Computed properties of CaMg2Ag4 (I4/mmm)

This crystal was modelled from BaMg2Ag4 (I4/mmm) by replacing Ba by Ca.

How was it computed?
Structure relaxed by PBEsol in the program VASP. Relaxed separately: the machine-learned potential SevenNet-0 and r2SCAN (VASP).

Computing times, on virtual CPUs of a shared Intel Xeon server
Method | k-points | One run
PBEsol (VASP) | 8×8×8 | 79 s on 2 CPUs
r2SCAN (VASP) | 8×8×8 | 65 s on 6 CPUs
HSE06 (VASP) | 6×6×6 | 9.4 min on 12 CPUs
SevenNet-0 | n/a | under 1 s on 1 CPU
One run is the wall time to compute the 7-atom cell from scratch, at fixed geometry with those k-points, plus any analysis of its bands, orbitals and charges, which differs between methods. HSE06 (VASP) takes its exact exchange from every second k-point along each axis.

Optical values are for the mean permittivity over polarisations, from direct transitions, broadened by 0.1 eV or more, and lack excitons, local fields and phonons. They have a k-mesh of their own (12×12×12), which can leave them a few per cent off. Free electrons have Gaussian fillings of 0.2 eV here, and an assumed damping of 0.1 eV. In tests on known metals, the reflectance of orange or red light was typically 5 points off, but up to 30 in coloured ones such as copper and gold. A good reflector's index mostly follows from the damping, and can be several times off. In tests on known crystals, the index and extinction at 193 nm were typically 0.1 off, and at times 0.6.

Where are the atoms?
The crystal is tetragonal (I4/mmm). Its primitive cell in JSON:
{"lattice_angstrom": [[-3.5244, 3.5244, 2.7804], [3.5244, -3.5244, 2.7804], [3.5244, 3.5244, -2.7804]], "species": ["Mg", "Mg", "Ag", "Ag", "Ag", "Ag", "Ca"], "fractional": [[0.75, 0.25, 0.5], [0.25, 0.75, 0.5], [0.3043, 0.3043, 0.6085], [0.6957, 0.6957, 0.3915], [0.3043, 0.6957, 0.0], [0.6957, 0.3043, 0.0], [0.0, 0.0, 0.0]]}

What is known of its stability?
At 0 K, SevenNet-0 finds no imaginary vibration in a supercell of 56 atoms.

What does the calculation predict?
Property | PBEsol | SevenNet-0 | r2SCAN
Formation energy (eV/atom) | −0.247 | −0.259 | −0.232
Volume per atom (Å³) | 19.74 | 21.07 | 20.26
Reflectance at 589 nm (%) | 80.9 | n/a | 81.4
Refractive index at 589 nm | 0.94 | n/a | 0.96
Extinction coefficient at 193 nm | 1.41 | n/a | 1.35
Bulk modulus (GPa) | n/a | 56 | n/a

It has no band gap in PBEsol, and the states at the Fermi level are mainly Ag p and Ag d. It has none in HSE06 either.